Relaxed structures: GeSi4

In GeSi4, one Si atom in 24 (site 1 of 8) was replaced by Al, P or Sb. All runs used one cell of 30 atoms, in which the atoms and the lattice relaxed.

GeSi4 (Cm), relaxed in PBE (GPAW):
{"group": "Cm", "cell": {"a": 6.774, "b": 3.912, "c": 16.094, "beta": 98.03}, "sites": [["Ge", "2a", 0.1503, 0, 0.4508], ["Ge", "2a", 0.3499, 0, 0.0494], ["Si", "2a", 0.001, 0.5, 0.503], ["Si", "2a", 0.0505, 0.5, 0.6513], ["Si", "2a", 0.0993, 0, 0.2983], ["Si", "2a", 0.2006, 0.5, 0.1017], ["Si", "2a", 0.25, 0.5, 0.25], ["Si", "2a", 0.299, 0, 0.8969], ["Si", "2a", 0.3999, 0.5, 0.6999], ["Si", "2a", 0.4495, 0.5, 0.8487]]}

Al substituting for Si (site 1 of 8) in GeSi4 (Cm), 1 in 24, relaxed in PBE (GPAW):
30
Lattice="0.0012 5.8935 -3.4049 -0.0006 5.8917 3.4018 15.9323 -1.9631 -1.1385" pbc="T T T"
Si 14.289 5.947 -3.378
Ge 0.787 3.914 -2.262
Si 8.005 3.929 -2.26
Si 10.374 3.93 -2.269
Si 1.625 1.955 -1.131
Si 3.995 1.958 -1.135
Si 11.157 1.966 -1.136
Si 13.551 1.964 -1.139
Si 1.625 5.893 -1.148
Si 3.995 5.891 -1.144
Si 11.157 5.894 -1.138
Si 13.552 5.893 -1.141
Si 11.08 9.824 -1.137
Si 14.289 3.93 -0.063
Si 4.758 -0.003 -0.004
Ge 7.189 -0.005 -0.006
Si 4.744 3.928 0
Ge 7.18 3.929 0.004
Si 14.289 7.807 0.025
Si 4.744 7.858 -0.006
Ge 7.181 7.863 -0.007
Ge 0.786 1.976 1.14
Si 8.005 1.958 1.129
Si 10.375 1.963 1.131
Ge 0.787 5.893 1.113
Si 8.005 5.902 1.125
Si 10.374 5.896 1.129
Si 1.619 3.938 2.273
Si 3.986 3.931 2.268
Al 13.538 3.927 2.263

P substituting for Si (site 1 of 8) in GeSi4 (Cm), 1 in 24, relaxed in PBE (GPAW):
30
Lattice="0.0055 5.8683 -3.3852 0.0098 5.8702 3.3885 15.8303 -1.9361 -1.1195" pbc="T T T"
Ge 0.768 3.928 -2.264
Si 7.987 3.923 -2.266
Si 10.348 3.928 -2.25
Si 1.591 1.964 -1.131
Si 3.955 1.964 -1.13
Si 11.076 1.97 -1.125
Si 13.42 1.981 -1.124
Si 1.596 5.871 -1.12
Si 3.96 5.873 -1.121
Si 11.082 5.879 -1.119
Si 13.425 5.886 -1.111
Si 4.713 0.006 0.003
Ge 7.148 0.015 0.008
Si 14.177 0.026 0.013
Si 4.733 3.915 -0.001
Ge 7.161 3.923 0
Si 14.184 3.928 0.013
Si 4.738 7.826 0.004
Ge 7.166 7.831 0.01
Si 14.188 7.844 0.007
Ge 0.769 1.949 1.125
Si 7.987 1.975 1.139
Si 10.351 1.967 1.134
Ge 0.773 5.871 1.148
Si 7.992 5.868 1.143
Si 10.354 5.884 1.139
Si 1.601 3.91 2.256
Si 3.969 3.914 2.259
Si 11.112 3.925 2.264
P 13.458 3.937 2.271

Sb substituting for Si (site 1 of 8) in GeSi4 (Cm), 1 in 24, relaxed in PBE (GPAW):
30
Lattice="0.0017 5.9099 -3.3994 0.0008 5.9183 3.414 15.9825 -1.9694 -1.14" pbc="T T T"
Ge 0.846 3.928 -2.258
Si 8.011 3.939 -2.26
Si 10.373 3.944 -2.238
Si 1.657 1.959 -1.13
Si 4.02 1.964 -1.13
Si 11.16 1.971 -1.136
Si 13.531 1.977 -1.137
Si 1.658 5.911 -1.141
Si 4.021 5.913 -1.136
Si 11.161 5.912 -1.13
Si 13.532 5.915 -1.125
Si 14.413 3.942 -0.191
Si 4.775 -0.003 -0.003
Ge 7.205 -0.003 -0.003
Si 4.761 3.94 0.005
Ge 7.193 3.946 0.011
Si 4.761 7.885 0.005
Ge 7.193 7.894 0.007
Si 14.408 0.175 0.097
Si 14.414 7.719 0.102
Ge 0.846 1.988 1.146
Si 8.009 1.968 1.133
Si 10.375 1.952 1.124
Ge 0.847 5.917 1.128
Si 8.011 5.922 1.136
Si 10.373 5.944 1.13
Si 10.978 3.948 2.275
Si 1.652 3.955 2.28
Si 4.017 3.952 2.279
Sb 13.579 3.954 2.277
